Crystal record: ZnCu2O3 (Cmmm)

ZnCu2O3 was built from CaCu2O3 (Cmmm) by replacing Ca by Zn.

r2SCAN: meta-GGA DFT (our DFT code), gave the structure
HSE06: hybrid DFT (our DFT code), at the r2SCAN geometry
PBEsol: plane-wave DFT (our DFT code), relaxed for itself
RPA@r2SCAN: random-phase approximation (VASP), at the r2SCAN geometry

Computing times, on virtual CPUs of a shared AMD EPYC server
Method | k-points | One run
r2SCAN (our DFT code) | 11×11×12 | 77 s on 1 CPU
r2SCAN (GPAW) | 11×11×12 | not given
PBEsol (our DFT code) | 11×11×12 | 45 s on 1 CPU
r2SCAN (our DFT code, second run) | 11×11×12 | 36 s on 1 CPU
HSE06 (our DFT code) | 9×9×10 | 1.8 min on 6 CPUs
HISS (our DFT code) | 9×9×10 | 2 min on 6 CPUs
RPA@r2SCAN (VASP) | n/a | not given
PBEsol+DMFT (w2dynamics) | 12×10×10 | not given
One run is the wall time to compute the 6-atom cell from scratch, at fixed geometry with those k-points, plus any analysis of its bands, orbitals and charges, which differs between methods. The RPA's time for a cell covers about twenty starts of its program, on the primitive cell and several k-meshes, which count as one run. DMFT's k-points and times are for primitive cells, which can have fewer atoms, and one run covers its bands and all the iterations of its loop.

A machine-learned potential finds that this structure, once disturbed, distorts and gains at least 139 meV per atom. The RPA's numerical error is about 5 meV per atom in a crystal with a clear gap and 15 in one without, or at times three times that, so it doesn't resolve smaller differences. HSE06 tends to make a metal's bands too wide and its moments too large, so a GGA is often nearer to measurement. The density of states is a broadened average over interpolated bands, and can be 20% or more from the value at the Fermi level itself.

The crystal is orthorhombic (Cmmm). Its primitive cell in extended XYZ format, in Å:
6
Lattice="1.9491 -5.4488 0 1.9491 5.4488 0 0 0 2.9111" pbc="T T T"
O 1.949 0 1.456
O 1.949 -3.765 1.456
O 1.949 3.765 1.456
Zn 0 0 0
Cu 1.949 -1.832 1.456
Cu 1.949 1.832 1.456

Property | Method and value
Formation energy (eV/atom) | r2SCAN gives −0.743, PBEsol gives −0.623, RPA@r2SCAN gives −0.744
Volume per atom (Å³) | r2SCAN gives 10.31, PBEsol gives 10.24
Density of states at E_F (states/eV per atom) | r2SCAN gives 0.35, HSE06 gives 0.27, PBEsol gives 0.36
Highest phonon at Γ (cm⁻¹) | PBEsol gives 698

It has no band gap in r2SCAN, and the states at the Fermi level are mainly Cu d and O p. It has none in HSE06 or HISS either. Dynamical mean-field theory (PBEsol+DMFT in w2dynamics; U = 9.4 eV and J = 0.98 eV on Cu d; a static U of 8 eV on O p) describes the paramagnet at 600 K. Such results depend on U and J, and a gap is typically 0.6 eV off. The paramagnet is an insulator, whose states are 44% Cu d just below the gap and 81% just above. It has a gap of about 0.5 eV and unscreened d moments of up to 0.8 μB.

At 0 K, PBEsol finds it unstable against strain.